Relaxed structures: BaNi2As2

Films of BaNi2As2 with (001) faces were cut to different thicknesses. Each has the bulk's composition, and bare surfaces. Indices refer to the conventional cell of the ordered crystal (C2/m). The in-plane lattice was held at the bulk's, and all atoms relaxed.

BaNi2As2 (C2/m), relaxed in PBEsol (VASP):
{"group": "C2/m", "cell": {"a": 12.098, "b": 4.113, "c": 4.143, "beta": 109.3}, "sites": [["As", "4i", 0.1551, 0.5, 0.6297], ["Ba", "2a", 0, 0, 0], ["Ni", "4i", 0.2488, 0, 0.7843]]}

The (001) surface of BaNi2As2 (C2/m), 3.9 Å film, relaxed in PBEsol (VASP):
5
Lattice="4.1133 0 0 -2.0567 6.0481 0 0 0 15.897" pbc="T T F"
As 2.057 0.961 6.533
Ni 0 1.643 7.216
Ba 2.057 4.68 7.949
Ni 2.057 1.669 8.681
As 0 2.351 9.364

The (001) surface of BaNi2As2 (C2/m), 7.8 Å film, relaxed in PBEsol (VASP):
10
Lattice="4.1133 0 0 -2.0567 6.0481 0 0 0 19.8071" pbc="T T F"
As 2.057 1.467 6.584
Ni 0 2.059 7.382
Ba 2.057 4.876 7.624
Ni 2.057 1.622 8.883
As 0 2.356 9.643
As 0 5.636 10.164
Ni 0 0.322 10.925
Ba 2.057 3.116 12.184
Ni 0 5.933 12.425
As 0 0.476 13.223

The (001) surface of BaNi2As2 (C2/m), 11.7 Å film, relaxed in PBEsol (VASP):
15
Lattice="4.1133 0 0 -2.0567 6.0481 0 0 0 23.7173" pbc="T T F"
As 2.057 1.275 6.529
Ni 0 1.889 7.277
Ba 2.057 4.771 7.729
Ni 2.057 1.465 8.832
As 0 2.342 9.486
As 0 5.706 10.37
Ni 0 0.552 11.04
Ba 2.057 3.312 11.859
Ni 2.057 0.024 12.677
As 0 0.917 13.348
As 0 4.282 14.231
Ni 2.057 5.158 14.885
Ba 2.057 1.853 15.988
Ni 0 4.735 16.44
As 2.057 5.348 17.188
